Crystal record: Li4S3OH4 (Pm)

This crystal was modelled from LiOH (Ama2) by replacing 75% of the O by S in an ordered pattern.

How was it computed?
VASP relaxed the cell in HSE06, with PBE PAW potentials (H, Li_sv, O, S), a 520 eV cutoff, Gaussian smearing of 0.02 eV, 25% exact exchange screened at 0.2 1/Å, and energies, forces and stresses corrected to twice the k-points along each axis by r2SCAN's change. That geometry also served for the hybrid revM06 (VASP). A copy was also relaxed with r2SCAN (VASP).

Computing times, on virtual CPUs of a shared Intel Xeon server
Method | k-points | One run
HSE06 (VASP) | 4×4×3 | 4.8 min on 8 CPUs
r2SCAN (VASP) | 6×6×5 | 4.9 min on 1 CPU
revM06 (VASP) | 3×3×3 | 91 s on 4 CPUs
One run is the wall time to compute the 12-atom cell from scratch, at fixed geometry with those k-points, plus any analysis of its bands, orbitals and charges, which differs between methods. Semilocal runs correct the energies, forces and stresses of HSE06 (VASP) for a coarse k-mesh, and a single run's time leaves them out.

The formation energy's elemental references include the S8 molecule. revM06 is a global hybrid meta-GGA of the Minnesota family, with many parameters that were fitted to molecules. revM06 typically makes a semiconductor's gap 1.3 eV too wide. The HSE06 k-mesh is coarse, which can put its gap about 0.05 eV off.

Where are the atoms?
The crystal is monoclinic (Pm). Its primitive cell in extended XYZ format, in Å:
12
Lattice="0 0.1605 5.2781 0 -5.2854 -0.1614 5.7757 0 0" pbc="T T T"
H 1.444 -4.619 2.503
H 1.444 -2.441 4.679
H 4.332 -0.415 2.162
H 4.332 -2.839 4.884
Li 5.67 -0.199 0.253
Li 5.662 -2.324 2.373
Li 2.994 -0.199 0.253
Li 3.002 -2.324 2.373
S 1.444 -3.961 1.339
S 1.444 -1.272 4.029
S 4.332 -3.785 3.938
O 4.332 -1.105 1.482

What is known of its stability?
At 0 K, PBEsol in the program VASP finds it unstable, with imaginary vibration at the zone centre (down to 116i cm⁻¹).

What does the calculation predict?
Band gap (eV): HSE06 gives 4.33, r2SCAN gives 3.54, revM06 gives 5.65
Formation energy (eV/atom): HSE06 gives −1.014, r2SCAN gives −1.065
Volume per atom (Å³): HSE06 gives 13.41, r2SCAN gives 13.30
Harmonic-mean electron mass (m_e): r2SCAN gives 0.854

In HSE06 the gap is direct in this ordered cell; the valence edge is mainly S p.